Relaxed structures: Sc4Ag2CuAl

Films of Sc4Ag2CuAl with (11-20) faces were cut to different thicknesses. Each has the bulk's composition, and bare surfaces. Indices refer to the conventional cell of the ordered crystal (R-3m). On the cubic axes of the simpler crystal in which Al and Cu aren't told apart, (11-20) is of the type {110}. The in-plane lattice was held at the bulk's, and all atoms relaxed.

The (11-20) surface of Sc4Ag2CuAl (R-3m), 4.7 Å film, relaxed in r2SCAN:
16
Lattice="8.2377 -0.004 0 -2.7627 7.7933 0 0 0 15.3642" pbc="T T F"
Sc 4.193 3.03 6.397
Sc 1.282 4.759 6.397
Al 4.119 -0.002 6.466
Sc 6.852 1.094 6.512
Sc -1.377 6.696 6.512
Ag 1.527 1.85 6.67
Ag 3.948 5.939 6.67
Cu -1.381 3.897 6.929
Cu 0 0 8.435
Ag 5.33 2.042 8.694
Ag 0.145 5.747 8.694
Sc 0.004 2.799 8.853
Al 2.737 3.895 8.898
Sc 5.471 4.99 8.853
Sc 2.664 0.863 8.967
Sc 2.811 6.927 8.967

The (11-20) surface of Sc4Ag2CuAl (R-3m), 4.7 Å film, relaxed in PBEsol:
16
Lattice="8.1674 -0.0026 0 -2.7379 7.7233 0 0 0 15.3642" pbc="T T F"
Sc 4.183 3.051 6.332
Sc 1.246 4.67 6.332
Sc 6.812 1.1 6.509
Sc -1.383 6.621 6.509
Al 4.084 -0.001 6.565
Ag 1.571 1.811 6.72
Ag 3.859 5.91 6.72
Cu -1.369 3.862 6.926
Cu 0 0 8.439
Ag 5.228 2.048 8.644
Ag 0.202 5.672 8.644
Al 2.715 3.86 8.799
Sc -0.014 2.76 8.855
Sc 5.443 4.961 8.855
Sc 2.615 0.808 9.032
Sc 2.814 6.913 9.032

The (11-20) surface of Sc4Ag2CuAl (R-3m), 7.1 Å film, relaxed in r2SCAN:
24
Lattice="8.2377 -0.004 0 -2.7627 7.7933 0 0 0 17.7284" pbc="T T F"
Al 4.119 -0.002 6.25
Sc 4.206 2.948 6.432
Sc 1.269 4.841 6.432
Sc 6.865 1.023 6.53
Sc -1.39 6.767 6.53
Ag 1.477 1.908 6.643
Ag 3.998 5.881 6.643
Cu -1.381 3.897 6.846
Cu 0 0 8.864
Sc 2.758 0.857 8.864
Ag 5.402 2.137 8.864
Sc -0.03 2.798 8.864
Al 2.737 3.895 8.864
Sc 5.505 4.991 8.864
Ag 0.073 5.653 8.864
Sc 2.717 6.932 8.864
Cu -1.381 3.897 10.883
Ag 1.477 1.908 11.086
Ag 3.998 5.881 11.086
Sc 6.865 1.023 11.198
Sc -1.39 6.767 11.198
Sc 4.206 2.948 11.296
Sc 1.269 4.841 11.296
Al 4.119 -0.002 11.478

The (11-20) surface of Sc4Ag2CuAl (R-3m), 7.1 Å film, relaxed in PBEsol:
24
Lattice="8.1674 -0.0026 0 -2.7379 7.7233 0 0 0 17.7284" pbc="T T F"
Al 4.084 -0.001 6.296
Sc 4.175 2.94 6.442
Sc 1.255 4.781 6.442
Sc 6.821 1.023 6.544
Sc -1.391 6.698 6.544
Ag 1.481 1.883 6.665
Ag 3.948 5.838 6.665
Cu -1.369 3.862 6.859
Cu 0 0 8.864
Sc 2.73 0.841 8.864
Ag 5.337 2.11 8.864
Sc -0.029 2.774 8.864
Al 2.715 3.86 8.864
Sc 5.458 4.947 8.864
Ag 0.092 5.61 8.864
Sc 2.699 6.88 8.864
Cu -1.369 3.862 10.87
Ag 1.481 1.883 11.063
Ag 3.948 5.838 11.063
Sc 6.821 1.023 11.184
Sc -1.391 6.698 11.184
Sc 4.175 2.94 11.287
Sc 1.255 4.781 11.287
Al 4.084 -0.001 11.432

The (11-20) surface of Sc4Ag2CuAl (R-3m), 9.5 Å film, relaxed in r2SCAN:
32
Lattice="8.2377 -0.004 0 -2.7627 7.7933 0 0 0 20.0926" pbc="T T F"
Sc 4.22 3.031 6.282
Sc 1.255 4.759 6.282
Al 4.119 -0.002 6.476
Sc 6.932 1.056 6.464
Sc -1.457 6.734 6.464
Ag 1.525 1.882 6.676
Ag 3.95 5.907 6.676
Cu -1.381 3.897 6.809
Cu 0 0 8.604
Ag 5.306 2.004 8.634
Al 2.737 3.895 8.643
Ag 0.169 5.785 8.634
Sc -0.063 2.843 8.879
Sc 5.538 4.946 8.879
Sc 2.66 0.87 8.98
Sc 2.815 6.919 8.98
Sc 4.196 3.022 11.112
Sc 1.279 4.767 11.112
Sc 6.92 1.049 11.213
Sc -1.445 6.74 11.213
Al 4.119 -0.002 11.449
Ag 1.551 1.888 11.458
Cu -1.381 3.897 11.488
Ag 3.924 5.901 11.458
Cu 0 0 13.284
Ag 5.331 2.01 13.417
Ag 0.144 5.779 13.417
Sc -0.075 2.837 13.628
Al 2.737 3.895 13.616
Sc 5.55 4.952 13.628
Sc 2.636 0.862 13.81
Sc 2.839 6.927 13.81

The (11-20) surface of Sc4Ag2CuAl (R-3m), 9.5 Å film, relaxed in PBEsol:
32
Lattice="8.1674 -0.0026 0 -2.7379 7.7233 0 0 0 20.0926" pbc="T T F"
Sc 4.189 3.014 6.294
Sc 1.241 4.707 6.294
Al 4.084 -0.001 6.53
Sc 6.88 1.051 6.485
Sc -1.45 6.67 6.485
Ag 1.525 1.859 6.714
Ag 3.905 5.861 6.714
Cu -1.369 3.862 6.842
Cu 0 0 8.607
Ag 5.256 1.986 8.626
Al 2.715 3.86 8.639
Ag 0.173 5.735 8.626
Sc -0.061 2.816 8.896
Sc 5.491 4.905 8.896
Sc 2.638 0.859 9.007
Sc 2.791 6.862 9.007
Sc 4.16 3 11.086
Sc 1.269 4.72 11.086
Sc 6.86 1.043 11.196
Sc -1.43 6.678 11.196
Al 4.084 -0.001 11.454
Ag 1.542 1.873 11.467
Cu -1.369 3.862 11.485
Ag 3.887 5.847 11.467
Cu 0 0 13.251
Ag 5.273 2 13.378
Ag 0.156 5.721 13.378
Sc -0.081 2.808 13.608
Al 2.715 3.86 13.563
Sc 5.511 4.912 13.608
Sc 2.61 0.845 13.799
Sc 2.82 6.876 13.799

The (11-20) surface of Sc4Ag2CuAl (R-3m), 11.8 Å film, relaxed in r2SCAN:
40
Lattice="8.2377 -0.004 0 -2.7627 7.7933 0 0 0 22.4567" pbc="T T F"
Al 4.119 -0.002 6.33
Sc 4.211 2.977 6.386
Sc 1.264 4.812 6.386
Sc 6.889 1.052 6.465
Sc -1.414 6.737 6.465
Ag 1.464 1.914 6.628
Ag 4.011 5.875 6.628
Cu -1.381 3.897 6.803
Cu 0 0 8.643
Ag 5.353 2.009 8.806
Al 2.737 3.895 8.795
Ag 0.122 5.781 8.806
Sc 2.667 0.881 8.857
Sc -0.071 2.838 8.873
Sc 5.546 4.952 8.873
Sc 2.807 6.908 8.857
Al 4.119 -0.002 11.228
Sc 6.943 0.98 11.228
Ag 1.547 1.998 11.228
Sc 4.218 2.964 11.228
Cu -1.381 3.897 11.228
Sc 1.257 4.825 11.228
Ag 3.928 5.791 11.228
Sc -1.468 6.809 11.228
Sc 2.667 0.881 13.599
Sc -0.071 2.838 13.584
Sc 5.546 4.952 13.584
Sc 2.807 6.908 13.599
Ag 5.353 2.009 13.651
Al 2.737 3.895 13.662
Ag 0.122 5.781 13.651
Cu 0 0 13.814
Cu -1.381 3.897 15.653
Ag 1.464 1.914 15.828
Ag 4.011 5.875 15.828
Sc 6.889 1.052 15.992
Sc -1.414 6.737 15.992
Al 4.119 -0.002 16.127
Sc 4.211 2.977 16.071
Sc 1.264 4.812 16.071

The (11-20) surface of Sc4Ag2CuAl (R-3m), 11.8 Å film, relaxed in PBEsol:
40
Lattice="8.1674 -0.0026 0 -2.7379 7.7233 0 0 0 22.4567" pbc="T T F"
Al 4.084 -0.001 6.409
Sc 4.177 2.967 6.414
Sc 1.253 4.754 6.414
Sc 6.843 1.05 6.502
Sc -1.413 6.671 6.502
Ag 1.465 1.89 6.676
Ag 3.965 5.831 6.676
Cu -1.369 3.862 6.85
Cu 0 0 8.664
Ag 5.293 1.986 8.804
Al 2.715 3.86 8.811
Ag 0.137 5.735 8.804
Sc 2.639 0.87 8.889
Sc -0.069 2.813 8.903
Sc 5.498 4.908 8.903
Sc 2.79 6.85 8.889
Al 4.084 -0.001 11.228
Sc 6.883 0.973 11.228
Ag 1.537 1.986 11.228
Sc 4.185 2.937 11.228
Cu -1.369 3.862 11.228
Sc 1.244 4.784 11.228
Ag 3.892 5.735 11.228
Sc -1.453 6.748 11.228
Sc 2.639 0.87 13.567
Sc -0.069 2.813 13.554
Al 2.715 3.86 13.646
Sc 5.498 4.908 13.554
Sc 2.79 6.85 13.567
Ag 5.293 1.986 13.653
Ag 0.137 5.735 13.653
Cu 0 0 13.793
Cu -1.369 3.862 15.607
Ag 1.465 1.89 15.781
Ag 3.965 5.831 15.781
Al 4.084 -0.001 16.048
Sc 6.843 1.05 15.955
Sc 4.177 2.967 16.043
Sc 1.253 4.754 16.043
Sc -1.413 6.671 15.955
